Relaxed structures: Au2AgSn

Films of Au2AgSn with (001) faces were cut to different thicknesses. Each has the bulk's composition, and bare surfaces. Indices refer to the conventional cell of the ordered crystal (Cmcm). The in-plane lattice was held at the bulk's, and all atoms relaxed.

The (001) surface of Au2AgSn (Cmcm), 9.9 Å film, relaxed in PBEsol (GPAW):
16
Lattice="5.8948 0 0 -2.9474 5.1242 0 0 0 20.3919" pbc="T T F"
Sn 0 3.588 6.512
Ag 2.947 3.613 6.524
Au 1.456 1.038 6.551
Au 4.438 1.038 6.551
Sn 2.947 1.669 8.931
Ag 0 1.555 9.024
Au -1.456 4.17 8.987
Au 1.456 4.17 8.987
Au 1.491 0.954 11.405
Au 4.404 0.954 11.405
Ag 2.947 3.569 11.368
Sn 0 3.455 11.461
Au -1.491 4.087 13.841
Au 1.491 4.087 13.841
Ag 0 1.512 13.868
Sn 2.947 1.536 13.88
